Relaxed structures: VMoO5

In VMoO5, one O atom in 20 (next to 1 Mo) was replaced by N or Se. All runs used one cell of 28 atoms, in which the atoms and the lattice relaxed.

N substituting for O (next to 1 Mo) in VMoO5 (Cm), 1 in 20, relaxed in r2SCAN:
28
Lattice="-4.2212 -3.6932 4.7948 4.2212 -3.6932 -4.7948 5.2145 -3.6932 4.7729" pbc="T T T"
N 3.397 -3.693 -2.943
O 5.613 -5.521 -1.695
O 3.183 -5.509 -0.488
V 4.783 -5.553 -0.109
V 9.388 -7.386 0.022
O 5.12 -7.386 0.152
O 0.435 -5.541 0.239
O 0.435 -1.845 0.239
O 1.888 -7.386 1.15
O 6.523 -5.521 1.117
O 1.829 -3.693 1.199
Mo 6.932 -7.386 1.496
Mo 2.208 -5.54 1.469
Mo 2.208 -1.846 1.469
O 3.888 -5.538 1.873
O -0.856 -3.693 1.85
O 6.135 -7.386 3.134
O 1.392 -5.558 3.1
O 3.677 -7.386 4.245
O 3.641 -3.693 4.238
O -1.039 -5.571 4.307
V 5.235 -7.386 4.698
V 0.562 -5.526 4.686
O 0.964 -7.386 5.044
O 2.302 -5.558 5.912
Mo 2.638 -7.386 6.326
O -0.334 -5.541 6.668
O 1.948 -7.386 7.939

N substituting for O (next to 1 Mo) in VMoO5 (Cm), 1 in 20, relaxed in PBEsol:
28
Lattice="-4.196 -3.6917 4.7496 4.196 -3.6917 -4.7496 5.2259 -3.6917 4.7654" pbc="T T T"
N 3.392 -3.692 -2.91
O 5.595 -5.519 -1.66
O 3.175 -5.5 -0.469
V 4.782 -5.549 -0.077
V 9.382 -7.383 0.051
O 5.104 -7.383 0.174
O 0.439 -5.539 0.241
O 0.439 -1.844 0.241
O 1.895 -7.383 1.148
O 6.512 -5.521 1.147
O 1.824 -3.692 1.187
Mo 2.21 -5.539 1.447
Mo 2.21 -1.845 1.447
Mo 6.938 -7.383 1.483
O 3.89 -5.531 1.878
O -0.838 -3.692 1.856
O 6.116 -7.383 3.131
O 1.399 -5.556 3.09
O 3.641 -3.692 4.237
O 3.681 -7.383 4.265
O -1.021 -5.575 4.28
V 5.261 -7.383 4.691
V 0.586 -5.526 4.673
O 0.982 -7.383 5.015
O 2.316 -5.554 5.896
Mo 2.676 -7.383 6.28
O -0.306 -5.544 6.628
O 1.962 -7.383 7.904

Se substituting for O (next to 1 Mo) in VMoO5 (Cm), 1 in 20, relaxed in r2SCAN:
28
Lattice="-4.3051 -3.6772 4.9366 4.3051 -3.6772 -4.9366 5.4247 -3.6772 5.0087" pbc="T T T"
Se 3.582 -3.677 -2.592
O 5.685 -5.544 -1.825
O 3.456 -5.539 -0.317
V 5.152 -5.515 -0.241
O 5.408 -7.354 0.212
O 0.43 -5.494 0.217
O 0.43 -1.861 0.217
O 1.99 -7.354 1.128
O 1.947 -3.677 1.107
O 6.599 -5.502 1.175
Mo 2.441 -5.509 1.413
Mo 2.441 -1.846 1.413
Mo 6.839 -7.354 1.69
O -0.966 -3.677 1.893
O 3.913 -5.489 2.227
O 1.38 -5.487 3.112
O 6.116 -7.354 3.266
O 3.807 -7.354 4.559
O -0.849 -5.493 4.62
O 3.853 -3.677 4.593
V 0.847 -5.517 4.695
V 5.366 -7.354 5.054
O 1.119 -7.354 5.152
O 2.294 -5.53 6.111
Mo 2.736 -7.354 6.549
O -0.392 -5.542 7.164
O 2.031 -7.354 8.184
V 1.128 -7.354 9.866

Se substituting for O (next to 1 Mo) in VMoO5 (Cm), 1 in 20, relaxed in PBEsol:
28
Lattice="-4.2591 -3.6809 4.8497 4.2591 -3.6809 -4.8497 5.4179 -3.6809 4.965" pbc="T T T"
Se 3.579 -3.681 -2.489
O 5.669 -5.54 -1.754
O 3.399 -5.537 -0.346
V 5.088 -5.521 -0.169
O 5.357 -7.362 0.234
O 0.433 -5.512 0.226
O 0.433 -1.85 0.226
O 1.973 -7.362 1.12
O 1.911 -3.681 1.097
O 6.578 -5.505 1.206
Mo 2.399 -5.514 1.4
Mo 2.399 -1.848 1.4
Mo 6.863 -7.362 1.657
O -0.928 -3.681 1.874
O 3.923 -5.49 2.146
O 1.41 -5.503 3.095
O 6.112 -7.362 3.252
O 3.806 -7.362 4.516
O -0.861 -5.505 4.504
O 3.838 -3.681 4.592
V 0.829 -5.521 4.68
V 5.387 -7.362 4.99
O 1.121 -7.362 5.097
O 2.319 -5.538 6.056
Mo 2.773 -7.362 6.451
O -0.336 -5.553 6.995
O 2.059 -7.362 8.099
V 1.182 -7.362 9.746
